Orthorhombic MnPd3Cu4 from first principles

The starting structure is a calculated one from the Alexandria database (agm006063220).

How was it computed?
We optimised the atoms and lattice with plane-wave r2SCAN in VASP, keeping the symmetry. For comparison we relaxed it with PBEsol (VASP) and the machine-learned potential MACE-MPA-0.

Computing times, on virtual CPUs of a shared Intel Xeon server
Method | k-points | One run
r2SCAN (VASP) | 9×9×9 | not given
r2SCAN (GPAW) | 9×9×9 | 70 min on 8 CPUs
PBEsol (VASP) | 9×9×9 | not given
MACE-MPA-0 | n/a | under 1 s on 1 CPU
PBEsol+DMFT (w2dynamics) | 10×10×10 | not given
One run is the wall time to compute the 8-atom cell from scratch, at fixed geometry with those k-points, plus any analysis of its bands, orbitals and charges, which differs between methods. DMFT's k-points and times are for primitive cells, which can have fewer atoms, and one run covers its bands and all the iterations of its loop.

The formation energy's elemental references include antiferromagnetic fcc Mn. The density of states is a broadened average over interpolated bands, and can be 20% or more from the value at the Fermi level itself. The spins were started parallel, and another order may lie lower.

What does the calculation predict?
Formation energy (eV/atom): r2SCAN gives −0.225, PBEsol gives −0.128, MACE-MPA-0 gives −0.161
Spin moment per atom (μB): r2SCAN gives 0.57, PBEsol gives 0.54
Volume per atom (Å³): r2SCAN gives 13.26, PBEsol gives 12.90, MACE-MPA-0 gives 13.67
Bulk modulus (GPa): MACE-MPA-0 gives 137
Density of states at E_F (states/eV per atom): r2SCAN gives 0.29, PBEsol gives 0.33

It has no band gap in r2SCAN. Dynamical mean-field theory (PBEsol+DMFT in w2dynamics; U = 6 eV and J = 0.76 eV on Mn d; U = 5.1 eV and J = 0.7 eV on Pd d) describes the paramagnet at 600 K. Such results depend on U and J. The paramagnet is a bad metal, in which d electrons of Mn scatter too strongly to form quasiparticles, so it has no mass enhancement. It has unscreened d moments of up to 4.0 μB.

What is known of its stability?
At 0 K, MACE-MPA-0 finds no imaginary vibration in a supercell of 32 atoms.

Where are the atoms?
Orthorhombic, Immm (No. 71), with a = 3.677 Å, b = 3.853 Å, c = 14.980 Å
Mn 2a (0, 0, 0)
Cu 4i (0, 0, 0.2513), 4j (0, 1/2, 0.1324)
Pd 2c (0, 0, 1/2), 4j (1/2, 0, 0.1323)